Relaxed structures: Sb2SSe2

In Sb2SSe2, one S atom in 7 was replaced by Cl, As or Br. All runs used one cell of 35 atoms, in which the atoms and the lattice relaxed.

Sb2SSe2 (R3m), relaxed in HSE06+D3(BJ):
{"group": "R3m", "cell": {"a": 3.927, "c": 27.697}, "sites": [["S", "3a", 0, 0, 0.82], ["Sb", "3a", 0, 0, 0.005], ["Sb", "3a", 0, 0, 0.2029], ["Se", "3a", 0, 0, 0.3945], ["Se", "3a", 0, 0, 0.6033]]}

Cl substituting for S in Sb2SSe2 (R3m), 1 in 7, relaxed in r2SCAN+D3(BJ) (doubtful):
{"group": "R3", "cell": {"a": 10.666, "c": 28.779}, "sites": [["Cl", "3a", 0, 0, 0.8132], ["S", "9b", 0.0284, 0.2356, 0.4905], ["S", "9b", 0.157, 0.7224, 0.8235], ["Sb", "3a", 0, 0, 0.2031], ["Sb", "3a", 0, 0, 0.9977], ["Sb", "9b", 0.0519, 0.2593, 0.8699], ["Sb", "9b", 0.0616, 0.2474, 0.6699], ["Sb", "9b", 0.1434, 0.7161, 0.0088], ["Sb", "9b", 0.1461, 0.72, 0.2063], ["Se", "3a", 0, 0, 0.3958], ["Se", "3a", 0, 0, 0.5982], ["Se", "9b", 0.0451, 0.2398, 0.0562], ["Se", "9b", 0.05, 0.2474, 0.2655], ["Se", "9b", 0.1309, 0.7098, 0.3916], ["Se", "9b", 0.1413, 0.7142, 0.6082]]}

Cl substituting for S in Sb2SSe2 (R3m), 1 in 7, relaxed in rVV10:
{"group": "R3", "cell": {"a": 10.905, "c": 28.149}, "sites": [["Cl", "3a", 0, 0, 0.1844], ["S", "9b", 0.0519, 0.8153, 0.8468], ["S", "9b", 0.1376, 0.4317, 0.1792], ["Sb", "3a", 0, 0, 0.8002], ["Sb", "3a", 0, 0, 0.9976], ["Sb", "9b", 0.0454, 0.8079, 0.4643], ["Sb", "9b", 0.0493, 0.8079, 0.658], ["Sb", "9b", 0.1281, 0.4111, 0.7953], ["Sb", "9b", 0.1446, 0.4263, 0.995], ["Se", "3a", 0, 0, 0.398], ["Se", "3a", 0, 0, 0.6041], ["Se", "9b", 0.0465, 0.807, 0.2724], ["Se", "9b", 0.0477, 0.8094, 0.0621], ["Se", "9b", 0.1392, 0.4259, 0.3996], ["Se", "9b", 0.1434, 0.4277, 0.6061]]}

Cl substituting for S in Sb2SSe2 (R3m), 1 in 7, relaxed in HSE06+D3(BJ):
{"group": "R3", "cell": {"a": 10.525, "c": 27.539}, "sites": [["Cl", "3a", 0, 0, 0.1853], ["S", "9b", 0.0531, 0.8182, 0.8462], ["S", "9b", 0.1351, 0.4325, 0.1785], ["Sb", "3a", 0, 0, 0.7994], ["Sb", "3a", 0, 0, 0.999], ["Sb", "9b", 0.0471, 0.8094, 0.4629], ["Sb", "9b", 0.0492, 0.8087, 0.6587], ["Sb", "9b", 0.1278, 0.4101, 0.7953], ["Sb", "9b", 0.1451, 0.4246, 0.9957], ["Se", "3a", 0, 0, 0.399], ["Se", "3a", 0, 0, 0.6041], ["Se", "9b", 0.0465, 0.8051, 0.273], ["Se", "9b", 0.0473, 0.8088, 0.0612], ["Se", "9b", 0.1394, 0.4244, 0.3995], ["Se", "9b", 0.1423, 0.4276, 0.607]]}

As substituting for S in Sb2SSe2 (R3m), 1 in 7, relaxed in r2SCAN+D3(BJ) (doubtful):
{"group": "R3", "cell": {"a": 10.519, "c": 28.608}, "sites": [["As", "3a", 0, 0, 0.8108], ["S", "9b", 0.0504, 0.241, 0.4897], ["S", "9b", 0.1502, 0.7222, 0.8229], ["Sb", "3a", 0, 0, 0.0057], ["Sb", "3a", 0, 0, 0.2061], ["Sb", "9b", 0.0445, 0.2338, 0.8654], ["Sb", "9b", 0.0522, 0.2422, 0.672], ["Sb", "9b", 0.1375, 0.709, 0.2072], ["Sb", "9b", 0.1418, 0.7093, 0.0022], ["Se", "3a", 0, 0, 0.3917], ["Se", "3a", 0, 0, 0.6014], ["Se", "9b", 0.0441, 0.2342, 0.0588], ["Se", "9b", 0.0507, 0.2388, 0.2722], ["Se", "9b", 0.1395, 0.7148, 0.6048], ["Se", "9b", 0.1415, 0.715, 0.3928]]}

As substituting for S in Sb2SSe2 (R3m), 1 in 7, relaxed in rVV10:
{"group": "R3", "cell": {"a": 10.784, "c": 28.363}, "sites": [["As", "3a", 0, 0, 0.1914], ["S", "9b", 0.0524, 0.8146, 0.8466], ["S", "9b", 0.1412, 0.4268, 0.1799], ["Sb", "3a", 0, 0, 0.7962], ["Sb", "3a", 0, 0, 0.9926], ["Sb", "9b", 0.044, 0.8054, 0.4619], ["Sb", "9b", 0.0443, 0.809, 0.6622], ["Sb", "9b", 0.1427, 0.4246, 0.9935], ["Sb", "9b", 0.1431, 0.431, 0.8022], ["Se", "3a", 0, 0, 0.3981], ["Se", "3a", 0, 0, 0.605], ["Se", "9b", 0.0477, 0.8074, 0.0622], ["Se", "9b", 0.0479, 0.8087, 0.2711], ["Se", "9b", 0.1434, 0.4311, 0.6047], ["Se", "9b", 0.1465, 0.4279, 0.3948]]}

As substituting for S in Sb2SSe2 (R3m), 1 in 7, relaxed in HSE06+D3(BJ):
{"group": "R3", "cell": {"a": 10.359, "c": 27.703}, "sites": [["As", "3a", 0, 0, 0.1922], ["S", "9b", 0.0529, 0.8146, 0.8466], ["S", "9b", 0.1439, 0.4271, 0.18], ["Sb", "3a", 0, 0, 0.795], ["Sb", "3a", 0, 0, 0.9928], ["Sb", "9b", 0.0428, 0.8043, 0.4612], ["Sb", "9b", 0.0437, 0.8093, 0.6629], ["Sb", "9b", 0.1432, 0.4253, 0.9937], ["Sb", "9b", 0.1443, 0.4328, 0.8021], ["Se", "3a", 0, 0, 0.3975], ["Se", "3a", 0, 0, 0.605], ["Se", "9b", 0.0474, 0.8074, 0.0624], ["Se", "9b", 0.0479, 0.8092, 0.2709], ["Se", "9b", 0.1432, 0.4301, 0.6048], ["Se", "9b", 0.1438, 0.4285, 0.3948]]}

Br substituting for S in Sb2SSe2 (R3m), 1 in 7, relaxed in r2SCAN+D3(BJ) (doubtful):
{"group": "R3", "cell": {"a": 10.721, "c": 28.932}, "sites": [["Br", "3a", 0, 0, 0.8096], ["S", "9b", 0.0247, 0.2345, 0.4909], ["S", "9b", 0.1621, 0.7239, 0.8245], ["Sb", "3a", 0, 0, 0.2046], ["Sb", "3a", 0, 0, 0.9976], ["Sb", "9b", 0.0532, 0.2645, 0.8701], ["Sb", "9b", 0.0673, 0.2498, 0.6702], ["Sb", "9b", 0.1469, 0.7199, 0.2066], ["Sb", "9b", 0.1469, 0.72, 0.0083], ["Se", "3a", 0, 0, 0.3949], ["Se", "3a", 0, 0, 0.5962], ["Se", "9b", 0.0425, 0.2395, 0.0557], ["Se", "9b", 0.055, 0.2521, 0.2658], ["Se", "9b", 0.1236, 0.7097, 0.391], ["Se", "9b", 0.1426, 0.7149, 0.6091]]}

Br substituting for S in Sb2SSe2 (R3m), 1 in 7, relaxed in rVV10:
{"group": "R3", "cell": {"a": 10.932, "c": 28.277}, "sites": [["Br", "3a", 0, 0, 0.1878], ["S", "9b", 0.053, 0.8179, 0.846], ["S", "9b", 0.1361, 0.4325, 0.1785], ["Sb", "3a", 0, 0, 0.7998], ["Sb", "3a", 0, 0, 0.9981], ["Sb", "9b", 0.0454, 0.8085, 0.4637], ["Sb", "9b", 0.0511, 0.8096, 0.6584], ["Sb", "9b", 0.1252, 0.4073, 0.7945], ["Sb", "9b", 0.1449, 0.4249, 0.9953], ["Se", "3a", 0, 0, 0.3989], ["Se", "3a", 0, 0, 0.6047], ["Se", "9b", 0.047, 0.8042, 0.2734], ["Se", "9b", 0.0478, 0.8099, 0.0617], ["Se", "9b", 0.1413, 0.4241, 0.399], ["Se", "9b", 0.1423, 0.4283, 0.6067]]}

Br substituting for S in Sb2SSe2 (R3m), 1 in 7, relaxed in HSE06+D3(BJ):
{"group": "R3", "cell": {"a": 10.543, "c": 27.714}, "sites": [["Br", "3a", 0, 0, 0.8111], ["S", "9b", 0.0333, 0.2341, 0.4888], ["S", "9b", 0.1543, 0.721, 0.8212], ["Sb", "3a", 0, 0, 0.0004], ["Sb", "3a", 0, 0, 0.2013], ["Sb", "9b", 0.0517, 0.2601, 0.8719], ["Sb", "9b", 0.0561, 0.2437, 0.6709], ["Sb", "9b", 0.143, 0.714, 0.2044], ["Sb", "9b", 0.1441, 0.718, 0.0077], ["Se", "3a", 0, 0, 0.3955], ["Se", "3a", 0, 0, 0.5998], ["Se", "9b", 0.0458, 0.2386, 0.0591], ["Se", "9b", 0.0525, 0.2445, 0.2675], ["Se", "9b", 0.1347, 0.7136, 0.3928], ["Se", "9b", 0.1426, 0.7142, 0.6061]]}
